Relaxed structures: Mo5S3Se7

One point defect at a time was put into Mo5S3Se7: Mo vacancy (site 5 of 5); Se interstitial. The perfect cell has 45 atoms. Its lattice was held, and the atoms relaxed.

A neutral Mo vacancy (site 5 of 5) in Mo5S3Se7 (Cm), 45-atom cell, spin-polarized, relaxed in r2SCAN+D3(BJ):
44
Lattice="7.9848 -4.8956 0.1883 7.9848 4.8956 0.1883 0.1369 0 11.3524" pbc="T T T"
Mo 1.121 0 1.524
Mo 9.095 -1.618 1.712
Mo 9.095 1.618 1.712
Se 7.196 -3.263 1.896
Se 7.171 0 1.872
Se 7.196 3.263 1.896
Se 3.561 0 2.151
Se 11.541 -1.616 2.349
Se 11.541 1.616 2.349
Mo 2.717 -1.633 3.876
Mo 2.717 1.633 3.876
Se 0.805 0 4.023
Mo 10.704 0 4.096
Se 8.789 -1.634 4.222
Se 8.789 1.634 4.222
S 5.02 -1.638 4.527
S 5.02 1.638 4.527
S 13.001 0 4.774
Mo 4.336 0 6.144
Mo 12.303 -1.663 6.373
Mo 12.303 1.663 6.373
Se 10.382 -3.291 6.573
Se 10.402 0 6.618
Se 10.382 3.291 6.573
Se 6.786 -3.315 6.743
Se 6.805 0 6.671
Se 6.786 3.315 6.743
Mo 5.953 -1.651 8.395
Mo 5.953 1.651 8.395
S 4.207 0 8.527
S 12.165 -1.687 8.712
S 12.165 1.687 8.712
S 0.403 0 9.004
S 8.271 -1.656 9.099
S 8.271 1.656 9.099
Mo 7.607 -3.296 10.742
Mo 7.564 0 10.707
Mo 7.607 3.296 10.742
Se 5.667 -1.667 10.907
Se 5.667 1.667 10.907
Se 13.666 0 11.09
Se 10.059 -3.252 11.333
Se 10.025 0 11.293
Se 10.059 3.252 11.333

A neutral Mo vacancy (site 5 of 5) in Mo5S3Se7 (Cm), 45-atom cell, spin-polarized, relaxed in rVV10:
44
Lattice="8.066 -4.9756 0.229 8.066 4.9756 0.229 0.1929 0 11.4923" pbc="T T T"
Mo 1.14 0 1.541
Mo 9.197 -1.645 1.774
Mo 9.197 1.645 1.774
Se 7.239 0 1.946
Se 7.261 -3.317 1.964
Se 7.261 3.317 1.964
Se 3.624 0 2.18
Se 11.686 -1.642 2.421
Se 11.686 1.642 2.421
Mo 2.766 -1.659 3.938
Mo 2.766 1.659 3.938
Se 0.819 0 4.084
Mo 10.833 0 4.201
Se 8.884 -1.662 4.328
Se 8.884 1.662 4.328
S 5.101 -1.666 4.603
S 5.101 1.666 4.603
S 13.162 0 4.892
Mo 4.411 0 6.241
Mo 12.461 -1.689 6.516
Mo 12.461 1.689 6.516
Se 10.504 -3.344 6.721
Se 10.504 3.344 6.721
Se 6.912 -3.367 6.844
Se 6.924 0 6.776
Se 10.522 0 6.767
Se 6.912 3.367 6.844
Mo 6.056 -1.68 8.531
Mo 6.056 1.68 8.531
S 4.287 0 8.659
S 12.331 -1.709 8.886
S 12.331 1.709 8.886
S 0.429 0 9.1
S 8.406 -1.679 9.244
S 8.406 1.679 9.244
Mo 7.729 -3.347 10.904
Mo 7.691 0 10.876
Mo 7.729 3.347 10.904
Se 5.758 -1.689 11.085
Se 5.758 1.689 11.085
Se 13.83 0 11.289
Se 10.228 -3.305 11.496
Se 10.198 0 11.464
Se 10.228 3.305 11.496

A neutral Se interstitial in Mo5S3Se7 (Cm), 45-atom cell, relaxed in r2SCAN+D3(BJ):
46
Lattice="7.9848 -4.8956 0.1883 7.9848 4.8956 0.1883 0.1369 0 11.3524" pbc="T T T"
Mo 1.107 -0.041 1.48
Mo 9.022 -1.684 1.664
Mo 9.114 1.599 1.689
Se 7.165 -3.327 1.81
Se 7.224 3.207 1.839
Se 7.169 0.001 1.917
Se 11.426 -1.76 2.221
Se 3.54 -0.034 2.154
Se 11.555 1.595 2.341
Mo 2.665 1.588 3.89
Se 0.819 -0.089 4
Mo 10.661 -0.097 3.956
Mo 10.726 3.225 4.082
Se 8.732 -1.677 4.187
Se 13.122 -0.738 4.208
Se 8.803 1.582 4.204
S 4.986 -1.423 4.619
S 4.966 1.502 4.583
S 13.981 1.127 4.672
Mo 4.224 0.04 6.269
Mo 12.31 -1.743 6.378
Mo 12.413 1.811 6.414
Se 10.568 0.05 6.473
Se 10.298 -3.238 6.615
Se 10.346 3.248 6.613
Se 6.779 3.257 6.736
Se 6.73 0.025 6.782
Se 6.858 -3.143 6.908
Mo 5.919 1.655 8.494
Mo 5.92 -1.581 8.566
Mo 13.929 0.008 8.645
S 4.127 0.042 8.666
S 12.138 -1.609 8.766
S 12.162 1.651 8.792
S 0.273 -0.017 8.904
S 8.245 -1.593 9.139
S 8.237 1.608 9.111
Mo 7.55 -3.275 10.701
Mo 7.567 3.245 10.712
Mo 7.54 0.005 10.768
Se 5.631 -1.634 11.034
Se 5.631 1.645 10.982
Se 13.623 -0.019 11.132
Se 10.003 -3.297 11.257
Se 10.006 -0.034 11.289
Se 10.039 3.227 11.271

A neutral Se interstitial in Mo5S3Se7 (Cm), 45-atom cell, relaxed in rVV10:
46
Lattice="8.066 -4.9756 0.229 8.066 4.9756 0.229 0.1929 0 11.4923" pbc="T T T"
Mo 1.134 -0.041 1.496
Mo 9.122 -1.711 1.719
Mo 9.218 1.623 1.748
Se 7.238 -3.382 1.867
Se 7.299 3.26 1.9
Se 7.236 0.001 1.986
Se 3.605 -0.035 2.189
Se 11.563 -1.789 2.288
Se 11.698 1.62 2.416
Mo 2.71 1.614 3.955
Se 0.835 -0.093 4.061
Mo 10.779 -0.1 4.056
Mo 10.853 3.275 4.188
Se 8.82 -1.706 4.289
Se 13.277 -0.754 4.319
Se 8.891 1.609 4.308
S 5.06 -1.438 4.699
S 5.043 1.525 4.665
S 14.152 1.149 4.787
Mo 4.291 0.042 6.376
Mo 12.459 -1.776 6.527
Se 10.688 0.053 6.62
Mo 12.569 1.847 6.559
Se 10.408 -3.292 6.767
Se 6.893 3.31 6.839
Se 10.46 3.301 6.765
Se 6.846 0.026 6.884
Se 6.978 -3.194 7.021
Mo 6.018 1.681 8.628
Mo 6.022 -1.604 8.703
S 4.202 0.042 8.804
Mo 14.11 0.007 8.821
S 12.294 -1.636 8.946
S 0.328 -0.02 9.002
S 12.321 1.679 8.971
S 8.382 -1.615 9.28
S 8.372 1.634 9.251
Mo 7.682 -3.328 10.858
Mo 7.671 0.007 10.933
Mo 7.698 3.298 10.873
Se 5.728 -1.66 11.21
Se 5.726 1.672 11.158
Se 13.8 -0.019 11.348
Se 10.179 -3.35 11.419
Se 10.216 3.278 11.436
Se 10.182 -0.033 11.455
